CClN (Imm2)

CClN was modelled from CHN (Imm2) by replacing H by Cl.

HSE06+D3: hybrid DFT (VASP), gave the structure
r2SCAN+D3(BJ): meta-GGA DFT (our DFT code), relaxed for itself
RPA@r2SCAN: random-phase approximation (VASP), at the HSE06+D3 geometry

Computing times, on virtual CPUs of a shared AMD EPYC server
Method | k-points | One run
HSE06+D3 (VASP) | 4×4×4 | not given
r2SCAN+D3(BJ) (our DFT code) | 8×8×8 | 40 s on 1 CPU
GLLB-SC (GPAW) | 8×8×8 | not given
HSE03 (VASP) | 4×4×4 | not given
RPA@r2SCAN (VASP) | n/a | not given
One run is the wall time to compute the 3-atom cell from scratch, at fixed geometry with those k-points, plus any analysis of its bands, orbitals and charges, which differs between methods. Semilocal runs correct the energies, forces and stresses of HSE06+D3 (VASP) and HSE03 (VASP) for a coarse k-mesh, and a single run's time leaves them out. The RPA's time for a cell covers about twenty starts of its program, on the primitive cell and several k-meshes, which count as one run.

The cell's proportions changed by 37% as it relaxed. The formation energy's elemental references include diamond-cubic C. The RPA's numerical error is about 5 meV per atom in a crystal with a clear gap and 15 in one without, or at times three times that, so it doesn't resolve smaller differences. HSE06+D3 (VASP): In tests on layered crystals, this functional mostly had a layer's own lattice within 1%, but put the layers 2 to 3% too far apart. The HSE06+D3 k-mesh is coarse, which can put its gap about 0.05 eV off.

Property | Method and value
Band gap (eV) | HSE06+D3 gives 7.05, r2SCAN+D3(BJ) gives 5.78
Formation energy (eV/atom) | r2SCAN+D3(BJ) gives 0.305, RPA@r2SCAN gives 0.377
Volume per atom (Å³) | HSE06+D3 gives 22.94, r2SCAN+D3(BJ) gives 21.50
Harmonic-mean electron mass (m_e) | HSE06+D3 gives 0.793, r2SCAN+D3(BJ) gives 1.107
Harmonic-mean hole mass (m_e) | HSE06+D3 gives 1.66, r2SCAN+D3(BJ) gives 1.56

In HSE06+D3 the gap is indirect; the valence edge is mainly Cl p and N p. LDA in the program Quantum ESPRESSO disagrees on the volume per atom, giving 18.95 Å³. Local-orbital LDA in the program CP2K disagrees on the volume per atom, giving 19.33 Å³. The cohesive energies that follow leave out zero-point motion and spin-orbit coupling. Auxiliary-field quantum Monte Carlo (AFQMC, in our DFT code with VASP) gives a cohesive energy of 4.23 ± 0.05 eV/atom at the HSE06+D3 geometry, while PBEsol gives 4.71, r2SCAN gives 4.20, Hartree-Fock gives 2.31 and the RPA on Hartree-Fock's orbitals gives 3.78.

At 0 K, rVV10 in our DFT code finds almost no stiffness against one strain. In r2SCAN+D3(BJ) it is unstable against its elements.

The crystal is orthorhombic (Imm2). Its primitive cell in extended XYZ format, in Å:
3
Lattice="-1.9743 3.0908 2.8195 1.9743 -3.0908 2.8195 1.9743 3.0908 -2.8195" pbc="T T T"
Cl 0 0 1.404
C 0 0 5.437
N 0 0 4.281